Relaxed structures: ZrMn2

In ZrMn2, the spins of the Mn atoms were started parallel, alternating in sign from one plane of Mn to the next, or absent. The atoms, the lattice and the sizes of the moments relaxed in each state.

ZrMn2 (P63/mmc), spins ferromagnetic, relaxed in rev-vdW-DF2 (VASP):
{"group": "P6_3/mmc", "cell": {"a": 4.881, "c": 8.156}, "sites": [["Mn", "2a", 0, 0, 0], ["Mn", "6h", 0.1698, 0.3396, 0.75], ["Zr", "4f", "1/3", "2/3", 0.0632]]}

ZrMn2 (P63/mmc), spins ferromagnetic, relaxed in LDA (CP2K):
{"group": "P6_3/mmc", "cell": {"a": 4.805, "c": 8.025}, "sites": [["Mn", "2a", 0, 0, 0], ["Mn", "6h", 0.1696, 0.3392, 0.75], ["Zr", "4f", "1/3", "2/3", 0.0632]]}

ZrMn2 (P63/mmc), no spin, relaxed in rev-vdW-DF2 (VASP):
{"group": "P6_3/mmc", "cell": {"a": 4.877, "c": 8.129}, "sites": [["Mn", "2a", 0, 0, 0], ["Mn", "6h", 0.1699, 0.3399, 0.75], ["Zr", "4f", "1/3", "2/3", 0.0629]]}

ZrMn2 (P63/mmc), no spin, relaxed in LDA (CP2K):
{"group": "P6_3/mmc", "cell": {"a": 4.801, "c": 8.004}, "sites": [["Mn", "2a", 0, 0, 0], ["Mn", "6h", 0.1698, 0.3396, 0.75], ["Zr", "4f", "1/3", "2/3", 0.0628]]}
